Relaxed structures: Cu2GaScO4

In Cu2GaScO4, one Ga atom in 4 was replaced by Si, Zn or In. All runs used one cell of 32 atoms, in which the atoms and the lattice relaxed.

Si substituting for Ga in Cu2GaScO4 (P-3m1), 1 in 4, relaxed in PBEsol (VASP):
{"group": "P-3m1", "cell": {"a": 6.173, "c": 11.408}, "sites": [["Cu", "2d", "1/3", "2/3", 0.245], ["Cu", "6i", 0.1506, 0.3012, 0.7528], ["Ga", "3e", 0, 0.5, 0], ["O", "2d", "1/3", "2/3", 0.0801], ["O", "2d", "1/3", "2/3", 0.4056], ["O", "6i", 0.149, 0.298, 0.9161], ["O", "6i", 0.1669, 0.3337, 0.5936], ["Sc", "1b", 0, 0, 0.5], ["Sc", "3f", 0, 0.5, 0.5], ["Si", "1a", 0, 0, 0]]}

Zn substituting for Ga in Cu2GaScO4 (P-3m1), 1 in 4, relaxed in PBEsol (VASP):
{"group": "P-3m1", "cell": {"a": 6.215, "c": 11.364}, "sites": [["Cu", "2d", "1/3", "2/3", 0.2479], ["Cu", "6i", 0.1782, 0.3564, 0.7541], ["Ga", "3e", 0, 0.5, 0], ["O", "2d", "1/3", "2/3", 0.089], ["O", "2d", "1/3", "2/3", 0.4077], ["O", "6i", 0.1666, 0.3332, 0.5935], ["O", "6i", 0.1742, 0.3485, 0.9137], ["Sc", "1b", 0, 0, 0.5], ["Sc", "3f", 0, 0.5, 0.5], ["Zn", "1a", 0, 0, 0]]}

In substituting for Ga in Cu2GaScO4 (P-3m1), 1 in 4, relaxed in PBEsol (VASP):
{"group": "P-3m1", "cell": {"a": 6.271, "c": 11.389}, "sites": [["Cu", "2d", "1/3", "2/3", 0.2485], ["Cu", "6i", 0.177, 0.354, 0.7512], ["Ga", "3e", 0, 0.5, 0], ["In", "1a", 0, 0, 0], ["O", "2d", "1/3", "2/3", 0.0878], ["O", "2d", "1/3", "2/3", 0.4082], ["O", "6i", 0.1666, 0.3332, 0.5918], ["O", "6i", 0.1773, 0.3546, 0.9128], ["Sc", "1b", 0, 0, 0.5], ["Sc", "3f", 0, 0.5, 0.5]]}
